Relaxed structures: SrCaH4

Films of SrCaH4 with (010) faces were cut to different thicknesses. Each has the bulk's composition, and bare surfaces. Indices refer to the conventional cell of the ordered crystal (Pmc21). The in-plane lattice was held at the bulk's, and all atoms relaxed.

SrCaH4 (Pmc21), relaxed in BLYP+D3(BJ) (SIESTA):
{"group": "Pmc2_1", "cell": {"a": 3.645, "b": 6.925, "c": 6.016}, "sites": [["Ca", "2b", 0.5, 0.3655, 0.2614], ["H", "2a", 0, 0.191, 0.3462], ["H", "2a", 0, 0.4323, 0.9809], ["H", "2b", 0.5, 0.0795, 0.0354], ["H", "2b", 0.5, 0.3352, 0.6352], ["Sr", "2a", 0, 0.1419, 0.7409]]}

The (010) surface of SrCaH4 (Pmc21), 6.9 Å film, relaxed in PBEsol (GPAW):
12
Lattice="6.0229 0 0 0 3.6759 0 0 0 18.8915" pbc="T T F"
H 5.981 1.838 6.743
H 2.17 0 7.142
Sr 4.561 0 7.137
Ca 1.573 1.838 8.406
H 3.843 1.838 8.353
H 5.964 0 9.122
H 2.953 0 9.769
H 0.831 1.838 10.538
Ca 4.584 1.838 10.485
H 5.181 0 11.749
Sr 1.55 0 11.755
H 2.969 1.838 12.149

The (010) surface of SrCaH4 (Pmc21), 6.9 Å film, relaxed in BLYP+D3(BJ) (SIESTA):
12
Lattice="6.0159 0 0 0 3.6451 0 0 0 18.8915" pbc="T T F"
H 5.979 1.823 6.631
H 2.172 0 7.12
Sr 4.557 0 7.097
Ca 1.557 1.823 8.388
H 3.837 1.823 8.37
H 5.961 0 9.037
H 2.953 0 9.855
H 0.829 1.823 10.521
Ca 4.565 1.823 10.504
Sr 1.549 0 11.794
H 5.18 0 11.771
H 2.971 1.823 12.26

The (010) surface of SrCaH4 (Pmc21), 13.9 Å film, relaxed in PBEsol (GPAW):
24
Lattice="6.0229 0 0 0 3.6759 0 0 0 25.8376" pbc="T T F"
H 5.968 1.838 6.734
Sr 4.543 0 7.096
H 2.15 0 7.161
H 3.817 1.838 8.317
Ca 1.558 1.838 8.431
H 5.917 0 9.079
H 2.944 0 9.842
Ca 4.599 1.838 10.415
H 0.853 1.838 10.569
H 5.102 0 11.622
Sr 1.474 0 11.902
H 3.235 1.838 12.401
H 0.223 1.838 13.436
Sr 4.485 0 13.936
H 2.091 0 14.216
H 3.865 1.838 15.268
Ca 1.587 1.838 15.423
H 5.956 0 15.996
H 2.906 0 16.759
Ca 4.57 1.838 17.407
H 0.806 1.838 17.521
Sr 1.531 0 18.742
H 5.161 0 18.677
H 2.956 1.838 19.104

The (010) surface of SrCaH4 (Pmc21), 13.9 Å film, relaxed in BLYP+D3(BJ) (SIESTA):
24
Lattice="6.0159 0 0 0 3.6451 0 0 0 25.8376" pbc="T T F"
H 5.972 1.823 6.642
Sr 4.543 0 7.076
H 2.154 0 7.153
H 3.816 1.823 8.342
Ca 1.555 1.823 8.434
H 5.916 0 9.028
H 2.933 0 9.908
Ca 4.583 1.823 10.424
H 0.838 1.823 10.561
H 5.103 0 11.619
Sr 1.467 0 11.91
H 3.231 1.823 12.384
H 0.223 1.823 13.454
Sr 4.475 0 13.928
H 2.095 0 14.219
H 3.846 1.823 15.277
Ca 1.575 1.823 15.413
H 5.941 0 15.93
H 2.908 0 16.81
Ca 4.563 1.823 17.404
H 0.808 1.823 17.495
H 5.162 0 18.685
Sr 1.535 0 18.762
H 2.964 1.823 19.195

The (010) surface of SrCaH4 (Pmc21), 20.8 Å film, relaxed in PBEsol (GPAW):
36
Lattice="6.0229 0 0 0 3.6759 0 0 0 32.7837" pbc="T T F"
H 5.962 1.838 6.723
H 2.143 0 7.15
Sr 4.536 0 7.082
H 3.811 1.838 8.303
Ca 1.553 1.838 8.421
H 5.91 0 9.065
H 2.937 0 9.832
Ca 4.594 1.838 10.399
H 0.848 1.838 10.561
H 5.1 0 11.604
Sr 1.468 0 11.898
H 3.231 1.838 12.385
H 0.218 1.838 13.432
Sr 4.476 0 13.91
H 2.085 0 14.222
H 3.848 1.838 15.24
Ca 1.585 1.838 15.441
H 5.924 0 15.96
H 2.912 0 16.824
Ca 4.596 1.838 17.343
H 0.836 1.838 17.543
H 5.097 0 18.561
Sr 1.465 0 18.874
H 3.23 1.838 19.352
H 0.22 1.838 20.399
Sr 4.479 0 20.886
H 2.088 0 21.18
H 3.86 1.838 22.222
Ca 1.582 1.838 22.385
H 5.949 0 22.952
H 2.899 0 23.718
Ca 4.564 1.838 24.363
H 0.799 1.838 24.481
H 5.155 0 25.634
Sr 1.525 0 25.702
H 2.951 1.838 26.061

The (010) surface of SrCaH4 (Pmc21), 20.8 Å film, relaxed in BLYP+D3(BJ) (SIESTA):
36
Lattice="6.0159 0 0 0 3.6451 0 0 0 32.7837" pbc="T T F"
H 5.967 1.823 6.649
Sr 4.538 0 7.081
H 2.148 0 7.162
H 3.81 1.823 8.348
Ca 1.55 1.823 8.444
H 5.909 0 9.034
H 2.927 0 9.918
Ca 4.578 1.823 10.428
H 0.834 1.823 10.572
H 5.102 0 11.621
Sr 1.462 0 11.927
H 3.229 1.823 12.386
H 0.221 1.823 13.472
Sr 4.468 0 13.92
H 2.09 0 14.243
H 3.832 1.823 15.255
Ca 1.581 1.823 15.454
H 5.914 0 15.926
H 2.906 0 16.858
Ca 4.589 1.823 17.33
H 0.824 1.823 17.528
H 5.098 0 18.541
Sr 1.46 0 18.863
H 3.229 1.823 19.311
H 0.221 1.823 20.398
Sr 4.47 0 20.857
H 2.094 0 21.163
H 3.842 1.823 22.211
Ca 1.57 1.823 22.356
H 5.935 0 22.866
H 2.901 0 23.75
Ca 4.558 1.823 24.34
H 0.802 1.823 24.436
H 5.156 0 25.622
Sr 1.53 0 25.703
H 2.959 1.823 26.134
